Relaxed structures: KCO2H

Films of KCO2H were cut with (010) or (100) faces. Each has the bulk's composition, and bare surfaces. The in-plane lattice was held at the bulk's, and all atoms relaxed.

KCO2H (Cmcm), relaxed in r2SCAN+D3(BJ):
{"group": "Cmcm", "cell": {"a": 5.883, "b": 6.677, "c": 6.792}, "sites": [["C", "4c", 0, 0.4003, 0.25], ["H", "4c", 0, 0.434, 0.75], ["K", "4a", 0, 0, 0], ["O", "8g", 0.19, 0.3135, 0.25]]}

The (010) surface of KCO2H (Cmcm), 10.2 Å film, relaxed in HSE06:
30
Lattice="7.0502 0 0 0 5.911 0 0 0 22.3456" pbc="T T F"
O 5.288 1.123 6.804
O 5.288 4.788 6.804
H 1.763 0 7.028
C 5.288 0 7.347
K 3.651 2.955 7.828
K 6.924 2.955 7.828
C 1.763 0 8.139
H 5.288 0 8.46
O 1.763 1.115 8.704
O 1.763 4.796 8.704
O 5.288 1.844 10.159
O 5.288 4.067 10.159
H 1.763 2.955 10.507
C 5.288 2.955 10.731
K 0 0 11.173
K 3.525 0 11.173
C 1.763 2.955 11.615
H 5.288 2.955 11.838
O 1.763 1.844 12.186
O 1.763 4.067 12.186
O 5.288 1.115 13.641
O 5.288 4.796 13.641
H 1.763 0 13.885
C 5.288 0 14.207
K 0.126 2.955 14.518
K 3.399 2.955 14.518
C 1.763 0 14.999
H 5.288 0 15.318
O 1.763 1.123 15.542
O 1.763 4.788 15.542

The (010) surface of KCO2H (Cmcm), 10.2 Å film, relaxed in PBEsol:
30
Lattice="6.9263 0 0 0 5.8415 0 0 0 22.3456" pbc="T T F"
O 5.195 1.131 6.82
O 5.195 4.71 6.82
H 1.732 0 7.101
C 5.195 0 7.369
K 3.586 2.921 7.875
K 6.804 2.921 7.875
C 1.732 0 8.224
H 5.195 0 8.498
O 1.732 1.123 8.798
O 1.732 4.718 8.798
O 5.195 1.802 10.13
O 5.195 4.04 10.13
H 1.732 2.921 10.514
C 5.195 2.921 10.711
K 0 0 11.173
K 3.463 0 11.173
C 1.732 2.921 11.635
H 5.195 2.921 11.831
O 1.732 1.802 12.216
O 1.732 4.04 12.216
O 5.195 1.123 13.548
O 5.195 4.718 13.548
H 1.732 0 13.848
C 5.195 0 14.122
K 0.122 2.921 14.47
K 3.341 2.921 14.47
C 1.732 0 14.976
H 5.195 0 15.245
O 1.732 1.131 15.526
O 1.732 4.71 15.526

The (010) surface of KCO2H (Cmcm), 10.2 Å film, relaxed in r2SCAN:
30
Lattice="6.8793 0 0 0 5.8942 0 0 0 22.3456" pbc="T T F"
O 5.159 1.127 6.848
O 5.159 4.767 6.848
H 1.72 0 7.153
C 5.159 0 7.395
K 3.556 2.947 7.904
K 6.763 2.947 7.904
C 1.72 0 8.265
H 5.159 0 8.511
O 1.72 1.118 8.838
O 1.72 4.776 8.838
O 5.159 1.832 10.13
O 5.159 4.062 10.13
H 1.72 2.947 10.528
C 5.159 2.947 10.71
K 0 0 11.173
K 3.44 0 11.173
C 1.72 2.947 11.635
H 5.159 2.947 11.818
O 1.72 1.832 12.215
O 1.72 4.062 12.215
O 5.159 1.118 13.507
O 5.159 4.776 13.507
H 1.72 0 13.835
C 5.159 0 14.081
K 0.116 2.947 14.441
K 3.323 2.947 14.441
C 1.72 0 14.951
H 5.159 0 15.193
O 1.72 1.127 15.498
O 1.72 4.767 15.498

The (010) surface of KCO2H (Cmcm), 10.2 Å film, relaxed in r2SCAN+D3(BJ):
30
Lattice="6.7911 0 0 0 5.8829 0 0 0 22.3456" pbc="T T F"
O 5.093 1.127 6.852
O 5.093 4.756 6.852
H 1.698 0 7.188
C 5.093 0 7.4
K 3.504 2.941 7.92
K 6.682 2.941 7.92
C 1.698 0 8.3
H 5.093 0 8.516
O 1.698 1.117 8.874
O 1.698 4.766 8.874
O 5.093 1.828 10.122
O 5.093 4.055 10.122
H 1.698 2.941 10.536
C 5.093 2.941 10.703
K 0 0 11.173
K 3.396 0 11.173
C 1.698 2.941 11.643
H 5.093 2.941 11.81
O 1.698 1.828 12.223
O 1.698 4.055 12.223
O 5.093 1.117 13.471
O 5.093 4.766 13.471
H 1.698 0 13.83
C 5.093 0 14.046
K 0.109 2.941 14.426
K 3.287 2.941 14.426
C 1.698 0 14.946
H 5.093 0 15.158
O 1.698 1.127 15.493
O 1.698 4.756 15.493

The (100) surface of KCO2H (Cmcm), 11.7 Å film, relaxed in HSE06:
40
Lattice="7.0502 0 0 0 6.8766 0 0 0 24.0071" pbc="T T F"
O 1.763 1.802 6.558
O 5.288 5.075 6.558
H 5.288 0.125 7.137
H 1.763 6.752 7.137
C 1.763 0.94 7.454
C 5.288 5.936 7.454
K 0 3.438 7.735
K 3.525 3.438 7.735
O 1.763 1.169 8.692
O 5.288 5.708 8.692
O 5.288 2.196 9.436
O 1.763 4.681 9.436
K 0 0 10.467
K 3.525 0 10.467
C 5.288 2.755 10.561
H 1.763 3.014 10.572
H 5.288 3.862 10.572
C 1.763 4.121 10.561
O 5.288 2.172 11.665
O 1.763 4.704 11.665
O 1.763 1.266 12.342
O 5.288 5.61 12.342
H 5.288 0.424 13.435
C 1.763 0.683 13.447
C 5.288 6.193 13.447
H 1.763 6.452 13.435
K 0 3.438 13.541
K 3.525 3.438 13.541
O 1.763 1.242 14.571
O 5.288 5.634 14.571
O 5.288 2.269 15.315
O 1.763 4.607 15.315
K 0 0 16.272
K 3.525 0 16.272
C 5.288 2.498 16.553
C 1.763 4.379 16.553
H 1.763 3.314 16.87
H 5.288 3.563 16.87
O 5.288 1.636 17.449
O 1.763 5.24 17.449

The (100) surface of KCO2H (Cmcm), 11.7 Å film, relaxed in PBEsol:
40
Lattice="6.9263 0 0 0 6.7859 0 0 0 24.0071" pbc="T T F"
O 1.732 1.765 6.588
O 5.195 5.02 6.588
H 5.195 0.162 7.236
H 1.732 6.624 7.236
C 1.732 0.926 7.518
C 5.195 5.86 7.518
K 0 3.393 7.78
K 3.463 3.393 7.78
O 1.732 1.2 8.759
O 5.195 5.586 8.759
O 5.195 2.129 9.44
O 1.732 4.657 9.44
K 0 0 10.494
K 3.463 0 10.494
C 5.195 2.701 10.57
H 1.732 2.964 10.577
H 5.195 3.822 10.577
C 1.732 4.084 10.57
O 5.195 2.114 11.685
O 1.732 4.672 11.685
O 1.732 1.279 12.322
O 5.195 5.507 12.322
H 5.195 0.429 13.43
C 1.732 0.692 13.437
C 5.195 6.094 13.437
H 1.732 6.356 13.43
K 0 3.393 13.513
K 3.463 3.393 13.513
O 1.732 1.264 14.567
O 5.195 5.522 14.567
O 5.195 2.193 15.248
O 1.732 4.593 15.248
K 0 0 16.227
K 3.463 0 16.227
C 5.195 2.467 16.49
C 1.732 4.319 16.49
H 1.732 3.231 16.771
H 5.195 3.555 16.771
O 5.195 1.628 17.419
O 1.732 5.158 17.419

The (100) surface of KCO2H (Cmcm), 11.7 Å film, relaxed in r2SCAN+D3(BJ):
40
Lattice="6.7911 0 0 0 6.6778 0 0 0 24.0071" pbc="T T F"
O 1.698 1.622 6.529
O 5.093 5.056 6.529
H 5.093 0.255 7.277
H 1.698 6.423 7.277
C 1.698 0.836 7.496
C 5.093 5.842 7.496
K 0 3.339 7.697
K 3.396 3.339 7.697
O 1.698 1.175 8.717
O 5.093 5.503 8.717
O 5.093 2.112 9.416
O 1.698 4.565 9.416
K 0 0 10.503
K 3.396 0 10.503
C 5.093 2.682 10.541
H 1.698 2.888 10.549
H 5.093 3.79 10.549
C 1.698 3.996 10.541
O 5.093 2.094 11.651
O 1.698 4.584 11.651
O 1.698 1.245 12.356
O 5.093 5.433 12.356
H 5.093 0.451 13.458
C 1.698 0.657 13.466
K 0 3.339 13.504
K 3.396 3.339 13.504
C 5.093 6.021 13.466
H 1.698 6.227 13.458
O 1.698 1.226 14.591
O 5.093 5.451 14.591
O 5.093 2.164 15.29
O 1.698 4.513 15.29
K 0 0 16.31
K 3.396 0 16.31
C 5.093 2.503 16.511
C 1.698 4.175 16.511
H 1.698 3.084 16.73
H 5.093 3.594 16.73
O 5.093 1.717 17.479
O 1.698 4.961 17.479
